Relaxed structures: TiCo2Al

In TiCo2Al, one Co atom in 16 was replaced by Cu, Rh or Pt. All runs used one cell of 32 atoms, in which the atoms and the lattice relaxed.

Cu substituting for Co in TiCo2Al (Fm-3m), 1 in 16, spin-polarized, relaxed in r2SCAN:
{"group": "F-43m", "cell": {"a": 11.648}, "sites": [["Al", "16e", 0.1242, 0.1242, 0.3758], ["Al", "16e", 0.1264, 0.1264, 0.8736], ["Co", "4b", 0, 0, 0.5], ["Co", "4c", 0.25, 0.25, 0.25], ["Co", "4d", 0.25, 0.25, 0.75], ["Co", "24f", 0, 0, 0.2493], ["Co", "24g", 0.0003, 0.25, 0.25], ["Cu", "4a", 0, 0, 0], ["Ti", "16e", 0.125, 0.125, 0.625], ["Ti", "16e", 0.128, 0.128, 0.128]]}

Cu substituting for Co in TiCo2Al (Fm-3m), 1 in 16, spin-polarized, relaxed in PBEsol:
{"group": "F-43m", "cell": {"a": 11.546}, "sites": [["Al", "16e", 0.1244, 0.1244, 0.3756], ["Al", "16e", 0.1253, 0.1253, 0.8747], ["Co", "4b", 0, 0, 0.5], ["Co", "4c", 0.25, 0.25, 0.25], ["Co", "4d", 0.25, 0.25, 0.75], ["Co", "24f", 0, 0, 0.2515], ["Co", "24g", 0.0003, 0.25, 0.25], ["Cu", "4a", 0, 0, 0], ["Ti", "16e", 0.1247, 0.1247, 0.6247], ["Ti", "16e", 0.1265, 0.1265, 0.1265]]}

Cu substituting for Co in TiCo2Al (Fm-3m), 1 in 16, spin-polarized, relaxed in r2SCAN+rVV10:
{"group": "F-43m", "cell": {"a": 11.618}, "sites": [["Al", "16e", 0.1242, 0.1242, 0.3758], ["Al", "16e", 0.1264, 0.1264, 0.8736], ["Co", "4b", 0, 0, 0.5], ["Co", "4c", 0.25, 0.25, 0.25], ["Co", "4d", 0.25, 0.25, 0.75], ["Co", "24f", 0, 0, 0.2493], ["Co", "24g", 0.0003, 0.25, 0.25], ["Cu", "4a", 0, 0, 0], ["Ti", "16e", 0.125, 0.125, 0.625], ["Ti", "16e", 0.1279, 0.1279, 0.1279]]}

Rh substituting for Co in TiCo2Al (Fm-3m), 1 in 16, spin-polarized, relaxed in r2SCAN:
{"group": "F-43m", "cell": {"a": 11.645}, "sites": [["Al", "16e", 0.1244, 0.1244, 0.3756], ["Al", "16e", 0.1268, 0.1268, 0.8732], ["Co", "4b", 0, 0, 0.5], ["Co", "4c", 0.25, 0.25, 0.25], ["Co", "4d", 0.25, 0.25, 0.75], ["Co", "24f", 0, 0, 0.25], ["Co", "24g", 0.0002, 0.25, 0.25], ["Rh", "4a", 0, 0, 0], ["Ti", "16e", 0.1248, 0.1248, 0.6248], ["Ti", "16e", 0.1274, 0.1274, 0.1274]]}

Rh substituting for Co in TiCo2Al (Fm-3m), 1 in 16, spin-polarized, relaxed in PBEsol:
{"group": "F-43m", "cell": {"a": 11.568}, "sites": [["Al", "16e", 0.1244, 0.1244, 0.3756], ["Al", "16e", 0.1269, 0.1269, 0.8731], ["Co", "4b", 0, 0, 0.5], ["Co", "4c", 0.25, 0.25, 0.25], ["Co", "4d", 0.25, 0.25, 0.75], ["Co", "24f", 0, 0, 0.2501], ["Co", "24g", 0.0003, 0.25, 0.25], ["Rh", "4a", 0, 0, 0], ["Ti", "16e", 0.1248, 0.1248, 0.6248], ["Ti", "16e", 0.1274, 0.1274, 0.1274]]}

Rh substituting for Co in TiCo2Al (Fm-3m), 1 in 16, spin-polarized, relaxed in r2SCAN+rVV10:
{"group": "F-43m", "cell": {"a": 11.616}, "sites": [["Al", "16e", 0.1244, 0.1244, 0.3756], ["Al", "16e", 0.1268, 0.1268, 0.8732], ["Co", "4b", 0, 0, 0.5], ["Co", "4c", 0.25, 0.25, 0.25], ["Co", "4d", 0.25, 0.25, 0.75], ["Co", "24f", 0, 0, 0.25], ["Co", "24g", 0.0002, 0.25, 0.25], ["Rh", "4a", 0, 0, 0], ["Ti", "16e", 0.1248, 0.1248, 0.6248], ["Ti", "16e", 0.1274, 0.1274, 0.1274]]}

Pt substituting for Co in TiCo2Al (Fm-3m), 1 in 16, spin-polarized, relaxed in r2SCAN:
{"group": "F-43m", "cell": {"a": 11.674}, "sites": [["Al", "16e", 0.1239, 0.1239, 0.3761], ["Al", "16e", 0.1277, 0.1277, 0.8723], ["Co", "4b", 0, 0, 0.5], ["Co", "4c", 0.25, 0.25, 0.25], ["Co", "4d", 0.25, 0.25, 0.75], ["Co", "24f", 0, 0, 0.2495], ["Co", "24g", 0.0003, 0.25, 0.25], ["Pt", "4a", 0, 0, 0], ["Ti", "16e", 0.1247, 0.1247, 0.6247], ["Ti", "16e", 0.1288, 0.1288, 0.1288]]}

Pt substituting for Co in TiCo2Al (Fm-3m), 1 in 16, spin-polarized, relaxed in PBEsol:
{"group": "F-43m", "cell": {"a": 11.594}, "sites": [["Al", "16e", 0.124, 0.124, 0.376], ["Al", "16e", 0.1279, 0.1279, 0.8721], ["Co", "4b", 0, 0, 0.5], ["Co", "4c", 0.25, 0.25, 0.25], ["Co", "4d", 0.25, 0.25, 0.75], ["Co", "24f", 0, 0, 0.2497], ["Co", "24g", 0.0005, 0.25, 0.25], ["Pt", "4a", 0, 0, 0], ["Ti", "16e", 0.1246, 0.1246, 0.6246], ["Ti", "16e", 0.1289, 0.1289, 0.1289]]}

Pt substituting for Co in TiCo2Al (Fm-3m), 1 in 16, spin-polarized, relaxed in r2SCAN+rVV10:
{"group": "F-43m", "cell": {"a": 11.644}, "sites": [["Al", "16e", 0.1239, 0.1239, 0.3761], ["Al", "16e", 0.1278, 0.1278, 0.8722], ["Co", "4b", 0, 0, 0.5], ["Co", "4c", 0.25, 0.25, 0.25], ["Co", "4d", 0.25, 0.25, 0.75], ["Co", "24f", 0, 0, 0.2495], ["Co", "24g", 0.0003, 0.25, 0.25], ["Pt", "4a", 0, 0, 0], ["Ti", "16e", 0.1247, 0.1247, 0.6247], ["Ti", "16e", 0.1289, 0.1289, 0.1289]]}
